Relaxed structures: Rb2CoNi2S4

One point defect at a time was put into Rb2CoNi2S4: Co vacancy; Ni-on-Co antisite. The perfect cell has 36 atoms. Its lattice was held, and the atoms relaxed.

Rb2CoNi2S4 (Fmmm), spin-polarized, relaxed in r2SCAN+rVV10:
{"group": "Fmmm", "cell": {"a": 5.823, "b": 9.811, "c": 13.599}, "sites": [["Co", "4a", 0, 0, 0], ["Ni", "8e", 0.25, 0.25, 0], ["Rb", "8i", 0, 0, 0.3363], ["S", "16m", 0, 0.1688, 0.1066]]}

A neutral Co vacancy in Rb2CoNi2S4 (Fmmm), 36-atom cell, spin-polarized, relaxed in r2SCAN:
{"group": "Immm", "cell": {"a": 9.856, "b": 11.712, "c": 13.95}, "sites": [["Co", "2d", 0, 0.5, 0], ["Co", "4h", 0, 0.2464, 0.5], ["Ni", "8n", 0.2389, 0.3743, 0.5], ["Ni", "8n", 0.2475, 0.1225, 0.5], ["Rb", "4i", 0, 0, 0.3289], ["Rb", "4j", 0, 0.5, 0.3246], ["Rb", "8l", 0, 0.2334, 0.1535], ["S", "8m", 0.1685, 0.5, 0.1037], ["S", "8m", 0.1927, 0, 0.1053], ["S", "16o", 0.1679, 0.2462, 0.3952]]}

A neutral Co vacancy in Rb2CoNi2S4 (Fmmm), 36-atom cell, spin-polarized, relaxed in PBEsol:
{"group": "Immm", "cell": {"a": 9.681, "b": 11.61, "c": 13.815}, "sites": [["Co", "2d", 0, 0.5, 0], ["Co", "4h", 0, 0.2486, 0.5], ["Ni", "8n", 0.241, 0.3741, 0.5], ["Ni", "8n", 0.2492, 0.1234, 0.5], ["Rb", "4i", 0, 0, 0.3341], ["Rb", "4j", 0, 0.5, 0.3301], ["Rb", "8l", 0, 0.2367, 0.1537], ["S", "8m", 0.1685, 0.5, 0.1045], ["S", "8m", 0.1865, 0, 0.1043], ["S", "16o", 0.1678, 0.2471, 0.395]]}

A neutral Co vacancy in Rb2CoNi2S4 (Fmmm), 36-atom cell, spin-polarized, relaxed in r2SCAN+rVV10:
{"group": "Immm", "cell": {"a": 9.811, "b": 11.646, "c": 13.599}, "sites": [["Co", "2d", 0, 0.5, 0], ["Co", "4h", 0, 0.247, 0.5], ["Ni", "8n", 0.2397, 0.3745, 0.5], ["Ni", "8n", 0.247, 0.1226, 0.5], ["Rb", "4i", 0, 0, 0.3269], ["Rb", "4j", 0, 0.5, 0.3258], ["Rb", "8l", 0, 0.235, 0.1553], ["S", "8m", 0.1688, 0.5, 0.1065], ["S", "8m", 0.1905, 0, 0.1083], ["S", "16o", 0.1681, 0.2468, 0.3923]]}

A neutral Ni-on-Co antisite in Rb2CoNi2S4 (Fmmm), 36-atom cell, spin-polarized, relaxed in r2SCAN:
{"group": "Immm", "cell": {"a": 9.856, "b": 11.712, "c": 13.95}, "sites": [["Co", "2d", 0, 0.5, 0], ["Co", "4h", 0, 0.2489, 0.5], ["Ni", "2a", 0, 0, 0], ["Ni", "8n", 0.2485, 0.3744, 0.5], ["Ni", "8n", 0.2499, 0.1248, 0.5], ["Rb", "4i", 0, 0, 0.337], ["Rb", "4j", 0, 0.5, 0.3373], ["Rb", "8l", 0, 0.2492, 0.1619], ["S", "8m", 0.1686, 0.5, 0.1038], ["S", "8m", 0.1688, 0, 0.1028], ["S", "16o", 0.1684, 0.2495, 0.3962]]}

A neutral Ni-on-Co antisite in Rb2CoNi2S4 (Fmmm), 36-atom cell, spin-polarized, relaxed in PBEsol:
{"group": "Immm", "cell": {"a": 9.681, "b": 11.61, "c": 13.815}, "sites": [["Co", "2d", 0, 0.5, 0], ["Co", "4h", 0, 0.2478, 0.5], ["Ni", "2a", 0, 0, 0], ["Ni", "8n", 0.247, 0.3742, 0.5], ["Ni", "8n", 0.25, 0.3753, 0], ["Rb", "4i", 0, 0, 0.3393], ["Rb", "4j", 0, 0.5, 0.3396], ["Rb", "8l", 0, 0.249, 0.1595], ["S", "8m", 0.1686, 0.5, 0.1043], ["S", "8m", 0.1699, 0, 0.1031], ["S", "16o", 0.1683, 0.2493, 0.3957]]}

A neutral Ni-on-Co antisite in Rb2CoNi2S4 (Fmmm), 36-atom cell, spin-polarized, relaxed in r2SCAN+rVV10:
{"group": "Immm", "cell": {"a": 9.811, "b": 11.646, "c": 13.599}, "sites": [["Co", "2d", 0, 0.5, 0], ["Co", "4h", 0, 0.249, 0.5], ["Ni", "2a", 0, 0, 0], ["Ni", "8n", 0.2486, 0.3745, 0.5], ["Ni", "8n", 0.2499, 0.1248, 0.5], ["Rb", "4i", 0, 0, 0.3358], ["Rb", "4j", 0, 0.5, 0.3362], ["Rb", "8l", 0, 0.2492, 0.1631], ["S", "8m", 0.1687, 0.5, 0.1067], ["S", "8m", 0.1688, 0, 0.1057], ["S", "16o", 0.1685, 0.2496, 0.3933]]}
